Relaxed structures: Mg3Bi2

Films of Mg3Bi2 with (11-20) faces were cut to different thicknesses. Each has the bulk's composition, and bare surfaces. The in-plane lattice was held at the bulk's, and all atoms relaxed.

The (11-20) surface of Mg3Bi2 (P-3m1), 4.7 Å film, relaxed in PBE (VASP):
10
Lattice="7.4192 0 0 0 8.1649 0 0 0 15.3569" pbc="T T F"
Bi 5.651 1.553 6.163
Bi 1.768 6.612 6.163
Mg 2.745 1.207 6.794
Mg 4.675 6.958 6.794
Mg 0 4.082 7.429
Mg 0 0 7.928
Mg 4.675 2.875 8.563
Mg 2.745 5.29 8.563
Bi 1.768 2.53 9.194
Bi 5.651 5.635 9.194

The (11-20) surface of Mg3Bi2 (P-3m1), 7.1 Å film, relaxed in PBE (VASP):
15
Lattice="7.4192 0 0 0 8.1649 0 0 0 17.7138" pbc="T T F"
Bi 5.802 1.415 6.264
Bi 1.618 6.75 6.264
Mg 2.833 1.25 6.547
Mg 4.586 6.915 6.547
Mg 0 4.082 6.955
Mg 0 0 8.857
Mg 4.897 2.489 8.857
Bi 1.789 2.709 8.857
Bi 5.631 5.456 8.857
Mg 2.522 5.676 8.857
Mg 0 4.082 10.759
Mg 2.833 1.25 11.167
Mg 4.586 6.915 11.167
Bi 5.802 1.415 11.45
Bi 1.618 6.75 11.45

The (11-20) surface of Mg3Bi2 (P-3m1), 9.4 Å film, relaxed in PBE (VASP):
20
Lattice="7.4192 0 0 0 8.1649 0 0 0 20.0706" pbc="T T F"
Bi 5.688 1.536 6.128
Bi 1.732 6.629 6.128
Mg 2.766 1.202 6.653
Mg 4.654 6.963 6.653
Mg 0 4.082 7.108
Mg 0 0 8.12
Mg 4.707 2.735 8.646
Mg 2.712 5.43 8.646
Bi 1.691 2.613 8.948
Bi 5.728 5.552 8.948
Bi 5.728 1.469 11.122
Bi 1.691 6.696 11.122
Mg 2.712 1.348 11.424
Mg 4.707 6.817 11.424
Mg 0 4.082 11.951
Mg 0 0 12.963
Mg 4.654 2.881 13.418
Mg 2.766 5.284 13.418
Bi 1.732 2.546 13.943
Bi 5.688 5.619 13.943
